YTiFe4 (F-43m)

This crystal was built from YHfFe4 (F-43m; itself made from YFe2 by substitution) by replacing Hf by Ti.

How was it computed?
Structure relaxed by PBEsol in the program GPAW. Relaxed separately: the machine-learned potential PET-OMat-S.

Computing times, on virtual CPUs of a shared server
Method | k-points | One run
PBEsol (GPAW) | 10×10×10 | 97 s on 8 CPUs
r2SCAN (VASP) | 10×10×10 | not given
PET-OMat-S | n/a | under 1 s on 1 CPU
One run is the wall time to compute the 6-atom cell from scratch, at fixed geometry with those k-points, plus any analysis of its bands, orbitals and charges, which differs between methods.

Bulk YTiFe4 was computed with parallel spins. At its relaxed geometry under PBEsol, one antiparallel start ends about 125 meV per magnetic atom higher, and no other order was tried.

Where are the atoms?
Cubic, F-43m (No. 216), with a = 6.934 Å
Fe 16e (0.124, 0.124, 0.124)
Y 4b (0, 0, 1/2)
Ti 4d (1/4, 1/4, 3/4)

What does the calculation predict?
Property | Method and value
Formation energy (eV/atom) | PET-OMat-S gives −0.121
Volume per atom (Å³) | PET-OMat-S gives 14.43
Bulk modulus (GPa) | PET-OMat-S gives 94

What is known of its stability?
At 0 K, PET-OMat-S finds no imaginary vibration in a supercell of 48 atoms.